Relaxed structures: Si

Films of Si with (11-20) faces were cut to different thicknesses. Hydrogen caps every broken bond. The in-plane lattice was held at the bulk's, and all atoms relaxed.

The (11-20) surface of Si (P63/mmc), 3.8 Å film, hydrogen-capped, relaxed in PBEsol (VASP):
16
Lattice="6.3269 0 0 0 6.6274 0 0 0 17.3079" pbc="T T F"
H 0.101 1.823 6.49
H 3.063 1.823 6.49
H 3.264 4.805 6.49
H 6.226 4.805 6.49
Si 3.569 1.098 7.709
Si 5.921 1.098 7.709
Si 0.406 5.529 7.709
Si 2.758 5.529 7.709
Si 0.406 2.215 9.598
Si 2.758 2.215 9.598
Si 3.569 4.412 9.598
Si 5.921 4.412 9.598
H 3.264 1.491 10.818
H 6.226 1.491 10.818
H 0.101 5.137 10.818
H 3.063 5.137 10.818

The (11-20) surface of Si (P63/mmc), 5.7 Å film, hydrogen-capped, relaxed in PBEsol (VASP):
20
Lattice="6.3269 0 0 0 6.6274 0 0 0 19.2209" pbc="T T F"
H 0.094 1.822 6.487
H 3.07 1.822 6.487
H 3.257 4.806 6.487
H 6.233 4.806 6.487
Si 3.567 1.099 7.713
Si 5.923 1.099 7.713
Si 0.404 5.528 7.713
Si 2.76 5.528 7.713
Si 0.402 2.211 9.61
Si 2.761 2.211 9.61
Si 3.565 4.417 9.61
Si 5.925 4.417 9.61
Si 3.567 1.099 11.508
Si 5.923 1.099 11.508
Si 0.404 5.528 11.508
Si 2.76 5.528 11.508
H 0.094 1.822 12.734
H 3.07 1.822 12.734
H 3.257 4.806 12.734
H 6.233 4.806 12.734

The (11-20) surface of Si (P63/mmc), 7.7 Å film, hydrogen-capped, relaxed in PBEsol (VASP):
24
Lattice="6.3269 0 0 0 6.6274 0 0 0 21.1339" pbc="T T F"
H 0.093 1.819 6.487
H 3.071 1.819 6.487
H 3.256 4.808 6.487
H 6.234 4.808 6.487
Si 3.568 1.099 7.715
Si 5.923 1.099 7.715
Si 0.404 5.528 7.715
Si 2.759 5.528 7.715
Si 0.4 2.21 9.614
Si 2.763 2.21 9.614
Si 3.564 4.417 9.614
Si 5.926 4.417 9.614
Si 3.564 1.103 11.52
Si 5.926 1.103 11.52
Si 0.4 5.524 11.52
Si 2.763 5.524 11.52
Si 0.404 2.214 13.419
Si 2.759 2.214 13.419
Si 3.568 4.413 13.419
Si 5.923 4.413 13.419
H 3.256 1.494 14.647
H 6.234 1.494 14.647
H 0.093 5.133 14.647
H 3.071 5.133 14.647
